Relaxed structures: Ba2MgB6O12

In Ba2MgB6O12, one Ba atom in 4 was replaced by Na or K. All runs used one cell of 42 atoms, in which the atoms and the lattice relaxed.

Ba2MgB6O12 (R-3), relaxed in PBE (VASP):
{"group": "R-3", "cell": {"a": 7.151, "c": 17.068}, "sites": [["B", "18f", 0.0571, 0.224, 0.5884], ["Ba", "6c", 0, 0, 0.2092], ["Mg", "3a", 0, 0, 0], ["O", "18f", 0.0072, 0.7689, 0.0791], ["O", "18f", 0.0543, 0.2153, 0.4116]]}

Na substituting for Ba in Ba2MgB6O12 (R-3), 1 in 4, spin-polarized, relaxed in PBE (VASP):
{"group": "R3", "cell": {"a": 7.136, "c": 34.249}, "sites": [["B", "9b", 0.0569, 0.2241, 0.2057], ["B", "9b", 0.0599, 0.2225, 0.7055], ["B", "9b", 0.1663, 0.7243, 0.4602], ["B", "9b", 0.1667, 0.7229, 0.9611], ["Ba", "3a", 0, 0, 0.1042], ["Ba", "3a", 0, 0, 0.6047], ["Ba", "3a", 0, 0, 0.8947], ["Mg", "3a", 0, 0, 0.4997], ["Mg", "3a", 0, 0, 0.9979], ["Na", "3a", 0, 0, 0.4084], ["O", "9b", 0.006, 0.7681, 0.4611], ["O", "9b", 0.0064, 0.7679, 0.96], ["O", "9b", 0.0539, 0.2158, 0.294], ["O", "9b", 0.0546, 0.2161, 0.7932], ["O", "9b", 0.1015, 0.4287, 0.2062], ["O", "9b", 0.1137, 0.4302, 0.705], ["O", "9b", 0.1719, 0.7209, 0.8723], ["O", "9b", 0.1741, 0.7255, 0.3724]]}

K substituting for Ba in Ba2MgB6O12 (R-3), 1 in 4, spin-polarized, relaxed in PBE (VASP):
{"group": "R3", "cell": {"a": 7.155, "c": 34.429}, "sites": [["B", "9b", 0.0558, 0.8325, 0.2052], ["B", "9b", 0.0569, 0.8339, 0.7058], ["B", "9b", 0.1671, 0.443, 0.4603], ["B", "9b", 0.1721, 0.444, 0.9619], ["Ba", "3a", 0, 0, 0.1048], ["Ba", "3a", 0, 0, 0.3951], ["Ba", "3a", 0, 0, 0.8963], ["K", "3a", 0, 0, 0.6041], ["Mg", "3a", 0, 0, 0.002], ["Mg", "3a", 0, 0, 0.4997], ["O", "9b", 0.0077, 0.2386, 0.4597], ["O", "9b", 0.0193, 0.2367, 0.962], ["O", "9b", 0.0547, 0.8394, 0.7936], ["O", "9b", 0.0599, 0.8426, 0.2951], ["O", "9b", 0.0975, 0.6717, 0.2034], ["O", "9b", 0.1024, 0.6746, 0.7067], ["O", "9b", 0.1709, 0.4513, 0.8728], ["O", "9b", 0.1724, 0.4513, 0.3728]]}
